Relaxed structures: Mg4Ag5Cd

Films of Mg4Ag5Cd with (110) faces were cut to different thicknesses. Each has the bulk's composition, and bare surfaces. The in-plane lattice was held at the bulk's, and all atoms relaxed.

Mg4Ag5Cd (P4/mmm), relaxed in PBE (VASP):
{"group": "P4/mmm", "cell": {"a": 3.363, "c": 16.526}, "sites": [["Ag", "1b", 0, 0, 0.5], ["Ag", "2g", 0, 0, 0.1056], ["Ag", "2g", 0, 0, 0.301], ["Cd", "1c", 0.5, 0.5, 0], ["Mg", "2h", 0.5, 0.5, 0.2021], ["Mg", "2h", 0.5, 0.5, 0.4008]]}

The (110) surface of Mg4Ag5Cd (P4/mmm), 4.8 Å film, relaxed in PBE (VASP):
20
Lattice="16.5261 0 0 0 4.756 0 0 0 15.378" pbc="T T F"
Cd 0 0 6.324
Mg 3.236 0 6.426
Mg 13.29 0 6.426
Mg 6.578 0 6.482
Mg 9.948 0 6.482
Ag 1.682 2.378 6.561
Ag 4.873 2.378 6.638
Ag 8.263 2.378 6.635
Ag 11.653 2.378 6.638
Ag 14.844 2.378 6.561
Ag 4.873 0 8.74
Ag 8.263 0 8.743
Ag 11.653 0 8.74
Ag 1.682 0 8.817
Ag 14.844 0 8.817
Mg 6.578 2.378 8.896
Mg 9.948 2.378 8.896
Mg 3.236 2.378 8.952
Mg 13.29 2.378 8.952
Cd 0 2.378 9.054

The (110) surface of Mg4Ag5Cd (P4/mmm), 7.1 Å film, relaxed in PBE (VASP):
30
Lattice="16.5261 0 0 0 4.756 0 0 0 17.756" pbc="T T F"
Cd 0 0 6.204
Mg 3.216 0 6.428
Mg 13.31 0 6.428
Ag 1.667 2.378 6.438
Ag 14.859 2.378 6.438
Mg 6.553 0 6.557
Mg 9.973 0 6.557
Ag 4.851 2.378 6.6
Ag 11.675 2.378 6.6
Ag 8.263 2.378 6.667
Ag 1.619 0 8.878
Ag 4.815 0 8.878
Ag 8.263 0 8.878
Ag 11.711 0 8.878
Ag 14.907 0 8.878
Cd 0 2.378 8.878
Mg 3.172 2.378 8.878
Mg 6.522 2.378 8.878
Mg 10.004 2.378 8.878
Mg 13.354 2.378 8.878
Ag 8.263 2.378 11.089
Mg 6.553 0 11.199
Mg 9.973 0 11.199
Ag 4.851 2.378 11.156
Ag 11.675 2.378 11.156
Mg 3.216 0 11.328
Mg 13.31 0 11.328
Ag 1.667 2.378 11.318
Ag 14.859 2.378 11.318
Cd 0 0 11.552

The (110) surface of Mg4Ag5Cd (P4/mmm), 9.5 Å film, relaxed in PBE (VASP):
40
Lattice="16.5261 0 0 0 4.756 0 0 0 20.134" pbc="T T F"
Cd 0 0 6.323
Mg 3.302 0 6.408
Mg 13.224 0 6.408
Mg 6.607 0 6.501
Mg 9.919 0 6.501
Ag 1.729 2.378 6.524
Ag 14.797 2.378 6.524
Ag 4.942 2.378 6.572
Ag 8.263 2.378 6.599
Ag 11.584 2.378 6.572
Ag 1.723 0 8.851
Ag 4.928 0 8.883
Ag 8.263 0 8.906
Ag 11.598 0 8.883
Ag 14.803 0 8.851
Cd 0 2.378 8.891
Mg 3.303 2.378 8.875
Mg 6.591 2.378 8.892
Mg 9.935 2.378 8.892
Mg 13.223 2.378 8.875
Cd 0 0 11.243
Mg 6.591 0 11.242
Mg 9.935 0 11.242
Ag 8.263 2.378 11.228
Mg 3.303 0 11.259
Mg 13.223 0 11.259
Ag 1.723 2.378 11.283
Ag 4.928 2.378 11.251
Ag 11.598 2.378 11.251
Ag 14.803 2.378 11.283
Ag 8.263 0 13.535
Ag 1.729 0 13.61
Ag 4.942 0 13.562
Ag 11.584 0 13.562
Ag 14.797 0 13.61
Mg 6.607 2.378 13.633
Mg 9.919 2.378 13.633
Mg 3.302 2.378 13.726
Mg 13.224 2.378 13.726
Cd 0 2.378 13.811
